Relaxed structures: SbAsP6

In SbAsP6, every P atom was replaced by N or Bi. Each began in the structure of SbAsP6, and the atoms and the lattice relaxed within its symmetry.

SbAsP6 (R3), relaxed in BLYP+D3(BJ)+SOC (our DFT code):
{"group": "R3", "cell": {"a": 8.082, "c": 8.887}, "sites": [["As", "3a", 0, 0, 0.4984], ["P", "9b", 0.1243, 0.3544, 0.7973], ["P", "9b", 0.1396, 0.3655, 0.2932], ["Sb", "3a", 0, 0, 0.9776]]}

SbAsP6 (R3), relaxed in r2SCAN-L (VASP):
{"group": "R3", "cell": {"a": 8.212, "c": 9.068}, "sites": [["As", "3a", 0, 0, 0.507], ["P", "9b", 0.1194, 0.3589, 0.7941], ["P", "9b", 0.1353, 0.37, 0.2913], ["Sb", "3a", 0, 0, 0.984]]}

SbAsP6 (R3), relaxed in HSEsol (VASP):
{"group": "R3", "cell": {"a": 8.073, "c": 8.809}, "sites": [["As", "3a", 0, 0, 0.5038], ["P", "9b", 0.1235, 0.3592, 0.7955], ["P", "9b", 0.1379, 0.3693, 0.2927], ["Sb", "3a", 0, 0, 0.9791]]}

SbAsN6 (R3), relaxed in PBEsol (VASP):
{"group": "R3", "cell": {"a": 7.044, "c": 6.531}, "sites": [["As", "3a", 0, 0, 0.5123], ["N", "9b", 0.0811, 0.366, 0.7923], ["N", "9b", 0.0903, 0.3756, 0.2926], ["Sb", "3a", 0, 0, 0.9803]]}

SbAsN6 (R3), relaxed in BLYP+D3(BJ)+SOC (our DFT code):
{"group": "R3", "cell": {"a": 7.097, "c": 6.61}, "sites": [["As", "3a", 0, 0, 0.509], ["N", "9b", 0.0819, 0.3644, 0.7923], ["N", "9b", 0.0921, 0.3752, 0.2931], ["Sb", "3a", 0, 0, 0.982]]}

SbAsN6 (R3), relaxed in r2SCAN-L (VASP):
{"group": "R3", "cell": {"a": 7.066, "c": 6.588}, "sites": [["As", "3a", 0, 0, 0.5125], ["N", "9b", 0.0831, 0.367, 0.7915], ["N", "9b", 0.0928, 0.3766, 0.2925], ["Sb", "3a", 0, 0, 0.9827]]}

SbAsN6 (R3), relaxed in HSE06 (our DFT code):
{"group": "R3", "cell": {"a": 6.996, "c": 6.54}, "sites": [["As", "3a", 0, 0, 0.516], ["N", "9b", 0.08, 0.37, 0.7906], ["N", "9b", 0.0913, 0.3821, 0.2898], ["Sb", "3a", 0, 0, 0.9901]]}

SbAsBi6 (R3m), relaxed in PBEsol (VASP):
{"group": "R3m", "cell": {"a": 8.848, "c": 11.548}, "sites": [["As", "3a", 0, 0, 0.5134], ["Bi", "9b", 0.0223, 0.5112, 0.0493], ["Bi", "9b", 0.1667, 0.3334, 0.8488], ["Sb", "3a", 0, 0, 0.0449]]}

SbAsBi6 (R3m), relaxed in BLYP+D3(BJ)+SOC (our DFT code):
{"group": "R3m", "cell": {"a": 8.946, "c": 11.699}, "sites": [["As", "3a", 0, 0, 0.5103], ["Bi", "9b", 0.0199, 0.5099, 0.0496], ["Bi", "9b", 0.1669, 0.3338, 0.8483], ["Sb", "3a", 0, 0, 0.0485]]}

SbAsBi6 (R3m), relaxed in r2SCAN+D4 (our DFT code):
{"group": "R3m", "cell": {"a": 8.839, "c": 12.063}, "sites": [["As", "3a", 0, 0, 0.5064], ["Bi", "9b", 0.0204, 0.5102, 0.0519], ["Bi", "9b", 0.1677, 0.3354, 0.8467], ["Sb", "3a", 0, 0, 0.0502]]}

SbAsBi6 (R3m), relaxed in HSE06 (our DFT code):
{"group": "R3m", "cell": {"a": 8.798, "c": 12.286}, "sites": [["As", "3a", 0, 0, 0.5028], ["Bi", "9b", 0.0193, 0.5097, 0.0521], ["Bi", "9b", 0.1682, 0.3363, 0.847], ["Sb", "3a", 0, 0, 0.0527]]}

SbAsBi6 (R3m), relaxed in HSEsol (VASP):
{"group": "R3m", "cell": {"a": 8.753, "c": 11.872}, "sites": [["As", "3a", 0, 0, 0.5056], ["Bi", "9b", 0.0194, 0.5097, 0.0506], ["Bi", "9b", 0.1678, 0.3355, 0.8484], ["Sb", "3a", 0, 0, 0.0499]]}
